Relaxed structures: Hf3GeO8

In Hf3GeO8, one Hf atom in 6 was replaced by Y or Zr. All runs used one cell of 24 atoms, in which the atoms and the lattice relaxed.

Y substituting for Hf in Hf3GeO8 (P-43m), 1 in 6, spin-polarized, relaxed in PBE (VASP):
{"group": "I-4m2", "cell": {"a": 7.183, "c": 10.398}, "sites": [["Ge", "4e", 0, 0, 0.2532], ["Hf", "2c", 0, 0.5, 0.25], ["Hf", "8g", 0.2488, 0.2488, 0.5], ["O", "8i", 0, 0.2013, 0.6426], ["O", "8i", 0, 0.2131, 0.1612], ["O", "8i", 0, 0.2806, 0.9094], ["O", "8i", 0, 0.3056, 0.405], ["Y", "2d", 0, 0.5, 0.75]]}

Zr substituting for Hf in Hf3GeO8 (P-43m), 1 in 6, relaxed in PBE (VASP):
{"group": "I-4m2", "cell": {"a": 7.164, "c": 10.141}, "sites": [["Ge", "4e", 0, 0, 0.25], ["Hf", "2c", 0, 0.5, 0.25], ["Hf", "8g", 0.2495, 0.2495, 0.5], ["O", "8i", 0, 0.2046, 0.6459], ["O", "8i", 0, 0.2064, 0.1479], ["O", "8i", 0, 0.2984, 0.9006], ["O", "8i", 0, 0.3007, 0.4004], ["Zr", "2d", 0, 0.5, 0.75]]}
